Relaxed structures: TiCuB

Films of TiCuB with (001) faces were cut to different thicknesses. Each has the bulk's composition, and bare surfaces. Indices refer to the conventional cell of the ordered crystal (Cmcm). The in-plane lattice was held at the bulk's, and all atoms relaxed.

The (001) surface of TiCuB (Cmcm), 4.5 Å film, relaxed in r2SCAN:
9
Lattice="3.2526 0 0 -1.6263 6.6209 0 0 0 15.9994" pbc="T T F"
Ti 1.626 5.515 6.454
B 1.626 0.42 6.552
Cu 1.626 2.634 6.574
Ti 0 1.22 8
Cu 0 3.951 8
B 0 6.118 8
B 1.626 0.42 9.447
Cu 1.626 2.634 9.426
Ti 1.626 5.515 9.545

The (001) surface of TiCuB (Cmcm), 4.5 Å film, relaxed in PBEsol:
9
Lattice="3.2253 0 0 -1.6126 6.5858 0 0 0 15.9994" pbc="T T F"
Ti 1.613 5.477 6.458
B 1.613 0.424 6.556
Cu 1.613 2.618 6.578
Ti 0 1.213 8
Cu 0 3.935 8
B 0 6.087 8
B 1.613 0.424 9.444
Cu 1.613 2.618 9.421
Ti 1.613 5.477 9.542

The (001) surface of TiCuB (Cmcm), 6.0 Å film, relaxed in r2SCAN:
12
Lattice="3.2526 0 0 -1.6263 6.6209 0 0 0 17.4991" pbc="T T F"
B 1.627 0.41 6.537
Ti 1.627 5.496 6.467
Cu 1.627 2.623 6.586
Ti 0 1.211 7.942
Cu 0 3.937 7.918
B 0 6.142 8.012
B 1.627 0.479 9.487
Cu 1.627 2.684 9.581
Ti 1.627 5.41 9.557
Cu 0 3.998 10.913
Ti 0 1.125 11.032
B 0 6.211 10.962

The (001) surface of TiCuB (Cmcm), 6.0 Å film, relaxed in PBEsol:
12
Lattice="3.2253 0 0 -1.6126 6.5858 0 0 0 17.4991" pbc="T T F"
B 1.613 0.42 6.544
Ti 1.613 5.458 6.472
Cu 1.613 2.605 6.585
Cu 0 3.918 7.924
Ti 0 1.212 7.955
B 0 6.111 8.007
B 1.613 0.475 9.492
Ti 1.613 5.374 9.544
Cu 1.613 2.668 9.575
Cu 0 3.981 10.914
Ti 0 1.128 11.027
B 0 6.166 10.955

The (001) surface of TiCuB (Cmcm), 7.5 Å film, relaxed in r2SCAN:
15
Lattice="3.2526 0 0 -1.6263 6.6209 0 0 0 18.9987" pbc="T T F"
B 1.627 0.426 6.539
Ti 1.627 5.513 6.459
Cu 1.627 2.626 6.59
Cu 0 3.941 7.926
Ti 0 1.217 7.951
B 0 6.146 8.004
B 1.627 0.44 9.499
Cu 1.627 2.716 9.499
Ti 1.627 5.394 9.499
Ti 0 1.217 11.048
B 0 6.146 10.995
Cu 0 3.941 11.072
Cu 1.627 2.626 12.409
B 1.627 0.426 12.46
Ti 1.627 5.513 12.54

The (001) surface of TiCuB (Cmcm), 7.5 Å film, relaxed in PBEsol:
15
Lattice="3.2253 0 0 -1.6126 6.5858 0 0 0 18.9987" pbc="T T F"
B 1.613 0.432 6.547
Ti 1.613 5.473 6.466
Cu 1.613 2.609 6.597
Cu 0 3.923 7.937
Ti 0 1.212 7.965
B 0 6.114 8.004
B 1.613 0.44 9.499
Cu 1.613 2.7 9.499
Ti 1.613 5.362 9.499
Ti 0 1.212 11.033
B 0 6.114 10.995
Cu 0 3.923 11.062
Cu 1.613 2.609 12.401
B 1.613 0.432 12.451
Ti 1.613 5.473 12.533
